Pt3Ga2 (P-3m1)

This crystal was derived from Au3Ga2 (P-3m1) by replacing Au by Pt.

Method
We optimised the atoms and lattice with plane-wave r2SCAN in VASP, keeping the symmetry. We then ran the hybrid HSE06 (VASP) and RPA@r2SCAN (VASP) on the result. For comparison we relaxed it with PBEsol (VASP).

Computing times, on virtual CPUs of a shared Intel Xeon server
Method | k-points | One run
r2SCAN (VASP) | 10×10×7 | not given
r2SCAN (GPAW) | 10×10×7 | 1.9 min on 6 CPUs
PBEsol (VASP) | 10×10×7 | not given
rSCAN (VASP) | 10×10×7 | not given
OFR2 (VASP) | 10×10×7 | not given
HSE06 (VASP) | 8×8×6 | not given
RPA@r2SCAN (VASP) | n/a | not given
One run is the wall time to compute the 5-atom cell from scratch, at fixed geometry with those k-points, plus any analysis of its bands, orbitals and charges, which differs between methods. HSE06 (VASP) takes its exact exchange from every second k-point along each axis. The RPA's time for a cell covers about twenty starts of its program, on the primitive cell and several k-meshes, which count as one run.

A machine-learned potential finds that this structure, once disturbed, distorts and gains at least 28 meV per atom. The RPA's numerical error is about 5 meV per atom in a crystal with a clear gap and 15 in one without, or at times three times that, so it doesn't resolve smaller differences. HSE06 tends to make a metal's bands too wide and its moments too large, so a GGA is often nearer to measurement. The density of states is a broadened average over interpolated bands, and can be 20% or more from the value at the Fermi level itself. A review of the runs doubts the volume per atom and formation energy from PET-MAD-S 1.6, as this method may have relaxed the cell to another structure than the given one.

Structure
The crystal is trigonal (P-3m1). Its primitive cell in POSCAR format:
Pt3Ga2
1.0
-2.1477 3.7199 0
-2.1477 -3.7199 0
0 0 5.2585
Ga Pt
2 3
Direct
0.3333 0.6667 0.6897
0.6667 0.3333 0.3103
0 0 0
0.3333 0.6667 0.2156
0.6667 0.3333 0.7844

Properties
Formation energy (eV/atom): r2SCAN gives −0.483, PBEsol gives −0.420, RPA@r2SCAN gives −0.439
Volume per atom (Å³): r2SCAN gives 16.80, PBEsol gives 16.56
Density of states at E_F (states/eV per atom): r2SCAN gives 0.41, HSE06 gives 0.33, PBEsol gives 0.43

It has no band gap in r2SCAN. It has none in HSE06 either. r2SCAN-L in the program VASP has no result, as its relaxation didn't settle in 14 steps.

Stability
At 0 K, the machine-learned potential PET-MAD-S 1.6 finds it unstable against strain.